Relaxed structures: HfIr6Ga5

One point defect at a time was put into HfIr6Ga5: Ir-on-Ga antisite (next to 4 Ga, 2 Hf and 8 Ir); Ir-on-Ga antisite (next to 6 Ga and 8 Ir); H interstitial. The perfect cell has 24 atoms. Its lattice was held, and the atoms relaxed.

HfIr6Ga5 (Immm), relaxed in r2SCAN:
{"group": "Immm", "cell": {"a": 4.165, "b": 6.686, "c": 12.45}, "sites": [["Ga", "2d", 0, 0.5, 0], ["Ga", "4i", 0, 0, 0.3296], ["Ga", "4j", 0, 0.5, 0.3381], ["Hf", "2a", 0, 0, 0], ["Ir", "4h", 0, 0.2323, 0.5], ["Ir", "8l", 0, 0.2586, 0.17]]}

HfIr6Ga5 (Immm), relaxed in PBEsol:
{"group": "Immm", "cell": {"a": 4.152, "b": 6.676, "c": 12.393}, "sites": [["Ga", "2d", 0, 0.5, 0], ["Ga", "4i", 0, 0, 0.3294], ["Ga", "4j", 0, 0.5, 0.3386], ["Hf", "2a", 0, 0, 0], ["Ir", "4h", 0, 0.2323, 0.5], ["Ir", "8l", 0, 0.259, 0.1701]]}

A neutral Ir-on-Ga antisite (next to 4 Ga, 2 Hf and 8 Ir) in HfIr6Ga5 (Immm), 24-atom cell, relaxed in r2SCAN:
{"group": "C2/m", "cell": {"a": 7.877, "b": 12.45, "c": 7.877, "beta": 116.16}, "sites": [["Ga", "2c", 0, 0, 0.5], ["Ga", "4g", 0, 0.161, 0], ["Ga", "4h", 0, 0.3362, 0.5], ["Ga", "8j", 0.2445, 0.333, 0.2468], ["Hf", "4i", 0.2471, 0.5, 0.7519], ["Ir", "2b", 0, 0.5, 0], ["Ir", "4i", 0.1288, 0, 0.8607], ["Ir", "4i", 0.1385, 0.5, 0.3718], ["Ir", "8j", 0.1224, 0.1698, 0.3776], ["Ir", "8j", 0.124, 0.3281, 0.8761]]}

A neutral Ir-on-Ga antisite (next to 4 Ga, 2 Hf and 8 Ir) in HfIr6Ga5 (Immm), 24-atom cell, relaxed in PBEsol:
{"group": "C2/m", "cell": {"a": 7.862, "b": 12.393, "c": 7.862, "beta": 116.25}, "sites": [["Ga", "2c", 0, 0, 0.5], ["Ga", "4g", 0, 0.1602, 0], ["Ga", "4h", 0, 0.3366, 0.5], ["Ga", "8j", 0.2452, 0.3327, 0.2474], ["Hf", "4i", 0.2462, 0.5, 0.7524], ["Ir", "2b", 0, 0.5, 0], ["Ir", "4i", 0.1289, 0, 0.8605], ["Ir", "4i", 0.1387, 0.5, 0.3717], ["Ir", "8j", 0.1228, 0.1696, 0.3774], ["Ir", "8j", 0.123, 0.3278, 0.877]]}

A neutral Ir-on-Ga antisite (next to 6 Ga and 8 Ir) in HfIr6Ga5 (Immm), 24-atom cell, relaxed in r2SCAN:
24
Lattice="-2.0825 -3.3429 -6.2251 2.0825 3.3429 -6.2251 4.165 -6.6857 0" pbc="T T T"
Hf 0 0 -12.363
Ga 2.082 -3.343 -10.399
Ir 4.165 -5.013 -10.295
Ir 0 -1.673 -10.295
Ir 2.044 -4.899 -8.338
Ir 2.121 -1.787 -8.338
Ga 0 0 -8.324
Ga 4.167 -3.379 -8.171
Ga -0.002 -3.307 -8.171
Ga 2.043 -6.692 -6.411
Ga 2.122 0.006 -6.411
Ir 4.163 -5.155 -6.212
Ir -0.002 -5.126 -6.235
Ir 4.167 -1.56 -6.235
Ir 0.002 -1.53 -6.212
Hf 2.082 -3.343 -6.117
Ga 0 0 -4.151
Ir 2.09 -5.288 -4.14
Ga 0.074 -3.349 -4.081
Ga 4.091 -3.337 -4.081
Ir 2.075 -1.398 -4.14
Ir 2.082 -3.343 -2.304
Ir 4.138 -5.102 -2.104
Ir 0.027 -1.584 -2.104

A neutral Ir-on-Ga antisite (next to 6 Ga and 8 Ir) in HfIr6Ga5 (Immm), 24-atom cell, relaxed in PBEsol:
24
Lattice="-2.0759 -3.3382 -6.1965 2.0759 3.3382 -6.1965 4.1519 -6.6763 0" pbc="T T T"
Hf 0 0 -12.303
Ga 2.076 -3.338 -10.348
Ir 4.152 -4.993 -10.248
Ir 0 -1.683 -10.248
Ir 2.038 -4.9 -8.302
Ir 2.114 -1.776 -8.302
Ga 0 0 -8.293
Ga 4.154 -3.372 -8.13
Ga -0.002 -3.304 -8.13
Ga 2.039 -6.684 -6.374
Ga 2.113 0.008 -6.374
Ir -0.001 -5.121 -6.206
Ir 4.15 -5.148 -6.184
Ir 4.153 -1.555 -6.206
Ir 0.002 -1.529 -6.184
Hf 2.076 -3.338 -6.094
Ir 2.083 -5.266 -4.119
Ga 0.075 -3.343 -4.072
Ga 4.077 -3.334 -4.072
Ir 2.069 -1.41 -4.119
Ga 0 0 -4.13
Ir 2.076 -3.338 -2.282
Ir 4.125 -5.09 -2.095
Ir 0.027 -1.587 -2.095

A neutral H interstitial in HfIr6Ga5 (Immm), 24-atom cell, relaxed in r2SCAN:
25
Lattice="-2.0825 -3.3429 -6.2251 2.0825 3.3429 -6.2251 4.165 -6.6857 0" pbc="T T T"
Ir 4.165 -5.007 -10.344
Ga 2.099 -3.327 -10.339
Ir 0 -1.731 -10.328
Ga 4.176 -3.344 -8.354
Ir 2.104 -5.022 -8.331
Ga 0.011 -3.343 -8.253
Ir 2.104 -1.612 -8.347
Ga 0.005 -0.016 -8.336
Ga 2.094 -6.686 -6.225
Ir 4.171 -5.18 -6.225
Ir 0.017 -5.121 -6.225
Hf -2.051 -3.366 -6.225
Hf 2.073 -3.321 -6.225
H 4.176 -3.338 -6.225
Ir 0.005 -1.565 -6.225
Ir 4.18 -1.505 -6.225
Ga 2.093 0 -6.225
Ga 0.011 -3.343 -4.198
Ir 2.104 -5.022 -4.119
Ga 4.176 -3.344 -4.096
Ir 2.104 -1.612 -4.103
Ga 0.005 -0.016 -4.114
Ir 4.165 -5.007 -2.106
Ga 2.099 -3.327 -2.111
Ir 0 -1.731 -2.122

A neutral H interstitial in HfIr6Ga5 (Immm), 24-atom cell, relaxed in PBEsol:
25
Lattice="-2.0759 -3.3382 -6.1965 2.0759 3.3382 -6.1965 4.1519 -6.6763 0" pbc="T T T"
Ir 4.153 -4.994 -10.297
Ga 2.091 -3.324 -10.288
Ir 0.001 -1.727 -10.28
Ir 2.096 -5.021 -8.293
Ga 4.163 -3.338 -8.304
Ir 2.097 -1.611 -8.31
Ga 0.007 -0.015 -8.302
Ga 0.011 -3.338 -8.209
Ga 2.087 -6.676 -6.196
Ir 4.159 -5.174 -6.196
Ir 0.016 -5.117 -6.196
Hf -2.042 -3.359 -6.196
Hf 2.063 -3.317 -6.196
H 4.163 -3.337 -6.196
Ir 0.006 -1.559 -6.196
Ir 4.166 -1.502 -6.196
Ga 2.087 0 -6.196
Ga 0.011 -3.338 -4.184
Ir 2.096 -5.021 -4.1
Ga 4.163 -3.338 -4.089
Ir 2.097 -1.611 -4.083
Ga 0.007 -0.015 -4.091
Ir 4.153 -4.994 -2.096
Ga 2.091 -3.324 -2.105
Ir 0.001 -1.727 -2.113
